Crystal record: Co2Pd2Ni5 (C2/m)

Co2Pd2Ni5 was modelled from Co2Pt2Ni5 (C2/m) by replacing Pt by Pd.

Method
Structure relaxed by r2SCAN in a DFT program. Relaxed separately: the hybrid HSE06 and PBEsol.

Computing times, on virtual CPUs of a shared AMD EPYC server
Method | k-points | One run
r2SCAN | 9×9×6 | 2.6 min on 2 CPUs
PBEsol | 9×9×6 | 1.7 min on 2 CPUs
HSE06 | 9×9×6 | 4.6 min on 16 CPUs
PBEsol+DMFT (w2dynamics) | 10×10×6 | not given
One run is the wall time to compute the 9-atom cell from scratch, at fixed geometry with those k-points, plus any analysis of its bands, orbitals and charges, which differs between methods. DMFT's k-points and times are for primitive cells, which can have fewer atoms, and one run covers its bands and all the iterations of its loop.

r2SCAN tends to overstate a metal's moments. HSE06 tends to make a metal's bands too wide and its moments too large, so a GGA is often nearer to measurement. The density of states is a broadened average over interpolated bands, and can be 20% or more from the value at the Fermi level itself. Bulk Co2Pd2Ni5 was computed with parallel spins. At its relaxed geometry under PBEsol, the lower of two antiparallel starts ends about 60 meV per magnetic atom higher, and no other order was tried.

Structure
The crystal is monoclinic (C2/m). Its primitive cell in POSCAR format:
Co2Pd2Ni5
1.0
5.3743 -1.8111 0.0091
5.3743 1.8111 0.0091
-1.8026 0 5.3946
Co Ni Pd
2 5 2
Direct
0.119 0.119 0.6773
0.881 0.881 0.3227
0 0 0
0.226 0.226 0.3307
0.774 0.774 0.6693
0.3286 0.3286 0.0018
0.6714 0.6714 0.9982
0.4436 0.4436 0.6725
0.5564 0.5564 0.3275

Stability
At 0 K, PBEsol finds no imaginary vibration at the zone centre. In r2SCAN it is unstable against its elements.

Properties
Property | r2SCAN | HSE06 | PBEsol
Formation energy (eV/atom) | 0.030 | −0.214 | 0.039
Spin moment per atom (μB) | 0.92 | 1.03 | 0.84
Volume per atom (Å³) | 11.68 | 12.68 | 11.43
Bulk modulus (GPa) | 203 | n/a | 221
Density of states within 0.4 eV of E_F (states/eV per atom) | 0.97 | 0.27 | 1.28
Shear modulus (GPa) | 79 | n/a | 98

It has no band gap in r2SCAN, and the states at the Fermi level are mainly Ni d and Co d. It has none in HSE06 either. Dynamical mean-field theory (PBEsol+DMFT in w2dynamics; U = 7.3 eV and J = 0.88 eV on Co d; U = 8.5 eV and J = 0.93 eV on Ni d; U = 5.1 eV and J = 0.7 eV on Pd d) describes the paramagnet at 600 K. Such results depend on U and J. The paramagnet is a metal whose quasiparticles are damped, so its mass enhancement is rough. It has a mass enhancement of 4.2 and unscreened d moments of up to 1.6 μB.